Cu2AuIn (P4/mmm)

This crystal was derived from Pd2AuIn (P4/mmm) by replacing Pd by Cu.

Our DFT code relaxed the cell in r2SCAN, with our DFT code's soft PAW datasets, plane waves to 500 eV, Gaussian smearing of 0.1 eV. A copy was also relaxed with the hybrid HSE06 (our DFT code).

Computing times, on virtual CPUs of a shared AMD EPYC server
Method | k-points | One run
r2SCAN (our DFT code) | 8×8×9 | 25 s on 1 CPU
LAK (VASP) | 8×8×9 | not given
HSE06 (our DFT code) | 7×7×7 | 37 s on 2 CPUs
One run is the wall time to compute the 4-atom cell from scratch, at fixed geometry with those k-points, plus any analysis of its bands, orbitals and charges, which differs between methods.

A machine-learned potential finds that this structure, once disturbed, distorts and gains at least 10 meV per atom. The plasma energy is the unscreened one, from the bands' slopes on the Fermi surface, which was sampled on a fine grid of its own, and not on the k-mesh. It is not the plasmon's energy, which is shifted by transitions between bands. Among metals that have been measured, Drude fits to optical data mostly come within 10% of such values for simple and noble metals. They are up to about 40% lower for transition metals and their compounds, and lower still for strongly correlated ones. The mean over directions is a root mean square. Spin-orbit coupling can matter with Au: in tests on metals with 5d elements, it lowered the plasma energy by 5% typically and 17% at most. The product ρλ of resistivity and mean free path follows from the Fermi surface alone, which was sampled on a fine grid of its own, and not on the k-mesh. It assumes one mean free path λ for all electrons, and gives neither ρ nor λ by itself. The smaller it is, the less resistivity a thin film's or wire's surfaces add. As a guide to real films it is rough: among metals that have been measured, fits to resistivity against thickness match it for some, and are larger for most, at times tenfold. The mean over directions is a harmonic one. Spin-orbit coupling can matter with Au: in tests on W and Pt, it raised ρλ by 10 to 25%. HSE06 tends to make a metal's bands too wide and its moments too large, so a GGA is often nearer to measurement.

The crystal is tetragonal (P4/mmm). Its primitive cell in fractional coordinates:
a, b, c = 4.126, 4.126, 3.6 Å; α, β, γ = 90°, 90°, 90°
Cu 0 0.5 0.5
Cu 0.5 0 0.5
In 0.5 0.5 0
Au 0 0 0

Property | r2SCAN | HSE06
Formation energy (eV/atom) | −0.060 | −0.117
Volume per atom (Å³) | 15.32 | 15.67
Drude plasma energy (mean over directions), in eV | 8.66 | n/a
Resistivity times mean free path, ρλ (mean over directions), in 10⁻¹⁶ Ω m² | 8.4 | n/a

It has no band gap in r2SCAN. It has none in HSE06 either.

At 0 K, r2SCAN finds no imaginary vibration at the zone centre, though the machine-learned potential PET-OMat-S finds it unstable, with imaginary vibration in a supercell of 32 atoms (down to 31i cm⁻¹).